SnSrZr2O6 (Amm2)

SnSrZr2O6 was built from BaSrZr2O6 (Amm2; itself made from BaTiO3 by substitution) by replacing Ba by Sn.

We optimised the atoms and lattice with plane-wave PBEsol in VASP, keeping the symmetry. We then ran the hybrid HSE06@PBE (GPAW) on the result. For comparison we relaxed it with the machine-learned potential MACE-MPA-0.

Computing times, on virtual CPUs of a shared server
Method | k-points | One run
PBEsol (VASP) | 3×7×7 | not given
HSE06@PBE (GPAW) | 2×4×4 | 3.5 min on 4 CPUs
MACE-MPA-0 | n/a | under 1 s on 1 CPU
One run is the wall time to compute the 10-atom cell from scratch, at fixed geometry with those k-points, plus any analysis of its bands, orbitals and charges, which differs between methods.

A machine-learned potential finds that this structure, once disturbed, distorts and gains at least 41 meV per atom.

{"space_group": "Amm2 (No. 38)", "abc_angstrom": [8.214, 5.839, 5.967], "angles": [90, 90, 90], "sites": [["O", "8f", 0.2444, 0.2327, 0.2222], ["O", "2a", 0, 0, 0.4762], ["O", "2b", 0.5, 0, 0.4479], ["Sr", "2a", 0, 0, 0.0397], ["Zr", "4c", 0.2483, 0, 0.509], ["Sn", "2b", 0.5, 0, 0.0893]]}

Sr has 5 O at 2.60 to 2.66 Å; Zr has 6 O at 2.01 to 2.19 Å.

Method | Band gap (eV) | Formation energy (eV/atom) | Volume per atom (Å³) | Harmonic-mean electron mass (m_e)
PBEsol | 3.29 | −2.949 | 14.31 | 0.714
HSE06@PBE | 4.41 | n/a | n/a | n/a
MACE-MPA-0 | n/a | −2.957 | 15.04 | n/a

In PBEsol the gap is indirect; the valence edge is mainly O p and Sn s; the conduction edge is mainly Zr d.

At 0 K, MACE-MPA-0 finds it unstable, with imaginary vibration at the zone centre (down to 98i cm⁻¹).